Relaxed structures: Ag6Cu

Films of Ag6Cu were cut with (11-20) or (10-11) faces. Each has the bulk's composition, and bare surfaces. Indices refer to the conventional cell of the ordered crystal (R-3). On the cubic axes of the simpler crystal in which Cu and Ag aren't told apart, (11-20) is of the type {321} and (10-11) is of the type {531}. The in-plane lattice was held at the bulk's, and all atoms relaxed.

The (11-20) surface of Ag6Cu (R-3), 11.2 Å film, relaxed in r2SCAN:
21
Lattice="4.9514 -0.0002 0 -1.6577 6.1706 0 0 0 23.6791" pbc="T T F"
Ag -0.128 5.188 6.604
Ag 4.067 0.506 7.003
Ag 1.602 1.762 7.473
Cu -0.799 3.041 8.161
Ag 1.718 4.315 8.472
Ag -0.833 5.691 9.186
Ag 3.328 0.895 9.683
Ag 0.812 2.198 10.218
Ag 3.296 3.565 10.764
Ag 0.843 4.877 11.306
Cu 0 0 11.84
Ag 2.451 1.293 12.373
Ag -0.002 2.606 12.915
Ag 2.482 3.972 13.461
Ag -0.034 5.275 13.996
Ag 4.126 0.479 14.493
Ag 1.576 1.855 15.207
Cu 4.093 3.13 15.518
Ag 1.692 4.408 16.207
Ag -0.774 5.664 16.677
Ag 3.422 0.982 17.075

The (11-20) surface of Ag6Cu (R-3), 11.2 Å film, relaxed in PBEsol:
21
Lattice="4.8959 0.0004 0 -1.6383 6.1023 0 0 0 23.6791" pbc="T T F"
Ag -0.13 5.137 6.66
Ag 4.011 0.491 7.063
Ag 1.573 1.746 7.53
Cu 4.087 3.007 8.2
Ag 1.68 4.276 8.53
Ag -0.834 5.633 9.217
Ag 3.277 0.883 9.711
Ag 0.796 2.173 10.24
Ag 3.255 3.52 10.777
Ag 0.828 4.821 11.311
Cu 0 0 11.84
Ag 2.429 1.282 12.369
Ag 0.003 2.583 12.902
Ag 2.462 3.93 13.439
Ag -0.019 5.22 13.968
Ag 4.092 0.47 14.462
Ag 1.578 1.826 15.149
Cu -0.829 3.096 15.479
Ag 1.684 4.356 16.149
Ag -0.754 5.611 16.616
Ag 3.388 0.966 17.019

The (10-11) surface of Ag6Cu (R-3), 14.2 Å film, relaxed in r2SCAN:
21
Lattice="4.9514 -0.0002 0 -0.8288 4.8816 0 0 0 26.5392" pbc="T T F"
Ag 3.486 4.764 6.602
Ag 0.903 3.436 7.169
Ag 3.332 2.195 7.76
Cu 0.873 1.009 8.522
Ag 2.481 4.657 9.172
Ag 0.007 3.365 9.818
Ag 2.459 2.096 10.545
Ag 0.051 0.848 11.207
Ag 1.664 4.457 11.938
Ag 4.129 3.18 12.593
Cu 1.657 1.962 13.27
Ag 4.137 0.745 13.946
Ag 0.822 4.35 14.601
Ag 3.264 3.076 15.333
Ag 0.856 1.828 15.995
Ag 3.307 0.56 16.721
Ag 0.005 4.149 17.367
Cu 2.442 2.916 18.017
Ag -0.018 1.73 18.779
Ag 2.411 0.489 19.37
Ag 3.951 4.042 19.937

The (10-11) surface of Ag6Cu (R-3), 14.2 Å film, relaxed in PBEsol:
21
Lattice="4.8959 0.0003 0 -0.8191 4.8269 0 0 0 26.5392" pbc="T T F"
Ag 3.405 4.726 6.664
Ag 0.862 3.426 7.233
Ag 3.268 2.188 7.824
Cu 0.843 1.008 8.566
Ag 2.437 4.611 9.217
Ag -0.007 3.331 9.859
Ag 2.421 2.081 10.576
Ag 0.037 0.843 11.229
Ag 1.638 4.415 11.95
Ag 4.08 3.15 12.602
Cu 1.639 1.941 13.27
Ag 4.094 0.731 13.938
Ag 0.821 4.293 14.589
Ag 3.241 3.038 15.31
Ag 0.856 1.8 15.964
Ag 3.285 0.55 16.68
Ag 0.021 4.097 17.322
Cu 2.435 2.873 17.973
Ag 0.01 1.693 18.716
Ag 2.416 0.455 19.306
Ag 3.95 3.982 19.875
